Computed properties of Sr3Al (P4/mmm)

This crystal was built from Sr3Zn (P4/mmm) by replacing Zn by Al.

r2SCAN: meta-GGA DFT (our DFT code), gave the structure
PBEsol: plane-wave DFT (our DFT code), relaxed for itself

Computing times, on virtual CPUs of a shared Intel Xeon server
Method | k-points | One run
r2SCAN (our DFT code) | 10×10×4 | 57 s on 1 CPU
PBEsol (our DFT code) | 10×10×4 | 36 s on 1 CPU
r2SCAN+rVV10 (VASP) | 10×10×4 | not given
HSE06 (our DFT code) | 8×8×3 | 85 s on 2 CPUs
One run is the wall time to compute the 4-atom cell from scratch, at fixed geometry with those k-points, plus any analysis of its bands, orbitals and charges, which differs between methods.

The plasma energy is the unscreened one, from the bands' slopes on the Fermi surface, which was sampled on a fine grid of its own, and not on the k-mesh. It is not the plasmon's energy, which is shifted by transitions between bands. Among metals that have been measured, Drude fits to optical data mostly come within 10% of such values for simple and noble metals. They are up to about 40% lower for transition metals and their compounds, and lower still for strongly correlated ones. The mean over directions is a root mean square. The resistivity is only the part that phonons cause in a perfect, ordered crystal, by the Boltzmann equation with harmonic phonons and no thermal expansion. In tests, half of 74 compounds measured 1.1 to 2 times r2SCAN's value, or 1.2 to 2.1 times PBEsol's, in part from their defects. A quarter measured more, carbides often several times as much, and a few about a third less than was computed. The mean over directions is the inverse of the mean conductivity, and is near a polycrystal's value.

The crystal is tetragonal (P4/mmm). Its primitive cell in POSCAR format:
Sr3Al
1.0
4.0435 0 0
0 4.0435 0
0 0 10.5652
Al Sr
1 3
Direct
0 0 0.5
0 0 0
0.5 0.5 0.3198
0.5 0.5 0.6802

Formation energy (eV/atom): r2SCAN gives −0.064, PBEsol gives −0.047
Volume per atom (Å³): r2SCAN gives 43.18, PBEsol gives 40.42
Resistivity from phonons at 300 K (mean over directions), in μΩ cm: r2SCAN gives 32.3, PBEsol gives 46.2
Drude plasma energy (mean over directions), in eV: r2SCAN gives 3.43, PBEsol gives 2.99

It has no band gap in r2SCAN. It has none in HSE06 either.

At 0 K, r2SCAN finds no imaginary vibration in a supercell of 72 atoms.